Computed properties of BaRhSeO6 (P312)

This crystal was derived from BaRhTeO6 (P312) by replacing Te by Se.

Method
The geometry is from r2SCAN (VASP, 520 eV cutoff) under symmetry constraints. Values from PBEsol (VASP), the machine-learned potential MACE-MPA-0 and optPBE-vdW (VASP) follow a separate relaxation.

Computing times, on virtual CPUs of a shared Intel Xeon server
Method | k-points | One run
r2SCAN (VASP) | 7×7×6 | not given
r2SCAN (GPAW) | 7×7×6 | 7.1 min on 8 CPUs
PBEsol (VASP) | 7×7×6 | not given
optPBE-vdW (VASP) | 7×7×6 | not given
MACE-MPA-0 | n/a | under 1 s on 1 CPU
PBEsol+DMFT (w2dynamics) | 8×8×6 | not given
One run is the wall time to compute the 9-atom cell from scratch, at fixed geometry with those k-points, plus any analysis of its bands, orbitals and charges, which differs between methods. DMFT's k-points and times are for primitive cells, which can have fewer atoms, and one run covers its bands and all the iterations of its loop.

r2SCAN often misses the gap of magnetic compounds like this one. optPBE-vdW is a nonlocal van der Waals functional whose exchange was fitted to molecular dimers. The density of states is a broadened average over interpolated bands, and can be 20% or more from the value at the Fermi level itself. The spins were started parallel, and another order may lie lower. A review of the runs doubts the density of states from PBEsol (VASP) and optPBE-vdW (VASP), as the average over energy may be far from the value at the Fermi level itself, and can even change the other way.

Structure
The crystal is trigonal (P312). Its primitive cell in extended XYZ format, in Å:
9
Lattice="5.0714 0 0 -2.5357 4.392 0 0 0 5.7894" pbc="T T T"
O 1.924 0.104 3.943
O 4.019 1.614 3.943
O 1.664 2.674 3.943
O 3.407 2.674 1.846
O 3.148 0.104 1.846
O 1.052 1.614 1.846
Rh 0 2.928 2.895
Se 2.536 1.464 2.895
Ba 0 0 0

Stability
At 0 K, MACE-MPA-0 finds no imaginary vibration in a supercell of 72 atoms.

Properties
Formation energy (eV/atom): r2SCAN gives −1.434, PBEsol gives −1.397, optPBE-vdW gives −1.436
Spin moment per atom (μB): r2SCAN gives 0.11, PBEsol gives 0.11, optPBE-vdW gives 0.11
Volume per atom (Å³): r2SCAN gives 14.33, PBEsol gives 14.17, MACE-MPA-0 gives 14.88, optPBE-vdW gives 14.78
Bulk modulus (GPa): MACE-MPA-0 gives 87
Density of states at E_F (states/eV per atom): r2SCAN gives 0.46, PBEsol gives 0.53, optPBE-vdW gives 0.54

It has no band gap in r2SCAN, and the states at the Fermi level are mainly Rh d and O p. The hybrid HSE06 in the program VASP has no result, as it failed a test of convergence. Dynamical mean-field theory (PBEsol+DMFT in w2dynamics; U = 4.5 eV and J = 0.67 eV on Rh d; a static U of 8 eV on O p and 3 eV on Se p) describes the paramagnet at 600 K. Such results depend on U and J, and a gap is typically 0.6 eV off. The paramagnet is an insulator, whose states are 62% Rh d just below the gap and 71% just above. It has a gap of about 0.3 eV and unscreened d moments of up to 0.8 μB.